Relaxed structures: V2Se3SH2

The S and Se atoms of V2Se3SH2 were arranged in different patterns on the sites that they share. All patterns used one cell of 16 atoms with 8 of these sites, and the atoms and the lattice relaxed.

V2Se3SH2 (Pm), relaxed in HSE06+D3 (VASP):
{"group": "Pm", "cell": {"a": 5.499, "b": 3.177, "c": 6.86, "beta": 105.41}, "sites": [["H", "1a", 0.3361, 0, 0.0021], ["H", "1b", 0.8298, 0.5, 0.9961], ["S", "1b", 0.09, 0.5, 0.7671], ["Se", "1a", 0.5813, 0, 0.7434], ["Se", "1a", 0.7503, 0, 0.2481], ["Se", "1b", 0.2484, 0.5, 0.2511], ["V", "1a", 0.0013, 0, 0.995], ["V", "1b", 0.4958, 0.5, 0.996]]}

V2Se3SH2 (R3m), relaxed in rev-vdW-DF2 (VASP):
{"group": "R3m", "cell": {"a": 6.434, "c": 19.455}, "sites": [["H", "3a", 0, 0, 0.6671], ["H", "9b", 0.0042, 0.5021, 0.6669], ["S", "3a", 0, 0, 0.2533], ["S", "3a", 0, 0, 0.4135], ["Se", "9b", 0.0016, 0.5008, 0.246], ["Se", "9b", 0.1668, 0.3336, 0.7541], ["V", "3a", 0, 0, 0.9996], ["V", "9b", 0.0064, 0.5032, 0.0001]]}

V2Se3SH2 (R3m), relaxed in r2SCAN+D3(BJ) (VASP):
{"group": "R3m", "cell": {"a": 6.419, "c": 19.434}, "sites": [["H", "3a", 0, 0, 0.6671], ["H", "9b", 0.004, 0.502, 0.6669], ["S", "3a", 0, 0, 0.2538], ["S", "3a", 0, 0, 0.413], ["Se", "9b", 0.0015, 0.5008, 0.2468], ["Se", "9b", 0.1667, 0.3334, 0.7533], ["V", "3a", 0, 0, 0.9997], ["V", "9b", 0.0063, 0.5031, 0.0001]]}

V2Se3SH2 (Cm), relaxed in rev-vdW-DF2 (VASP):
{"group": "Cm", "cell": {"a": 11.139, "b": 6.432, "c": 7.473, "beta": 119.38}, "sites": [["H", "2a", 0.3322, 0.5, 0.9966], ["H", "2a", 0.3363, 0, 0.0087], ["H", "4b", 0.0819, 0.2501, 0.0029], ["S", "2a", 0.0893, 0, 0.7674], ["S", "2a", 0.245, 0.5, 0.2395], ["Se", "2a", 0.0793, 0.5, 0.7392], ["Se", "2a", 0.2535, 0, 0.2675], ["Se", "4b", 0.0023, 0.2483, 0.2649], ["Se", "4b", 0.3305, 0.2495, 0.742], ["V", "2a", 0.0013, 0, 0.0026], ["V", "2a", 0.002, 0.5, 0.0053], ["V", "4b", 0.2485, 0.25, 0.0036]]}

V2Se3SH2 (Cm), relaxed in r2SCAN+D3(BJ) (VASP):
{"group": "Cm", "cell": {"a": 11.113, "b": 6.417, "c": 7.461, "beta": 119.39}, "sites": [["H", "2a", 0.1602, 0.5, 0.9914], ["H", "2a", 0.1641, 0, 0.0031], ["H", "4b", 0.4145, 0.2499, 0.997], ["S", "2a", 0.2519, 0, 0.7621], ["S", "2a", 0.4066, 0.5, 0.231], ["Se", "2a", 0.2435, 0.5, 0.7347], ["Se", "2a", 0.4163, 0, 0.2585], ["Se", "4b", 0.1652, 0.2505, 0.2556], ["Se", "4b", 0.4948, 0.2516, 0.7375], ["V", "2a", 0.4946, 0, 0.9951], ["V", "2a", 0.4951, 0.5, 0.9972], ["V", "4b", 0.2479, 0.25, 0.9965]]}
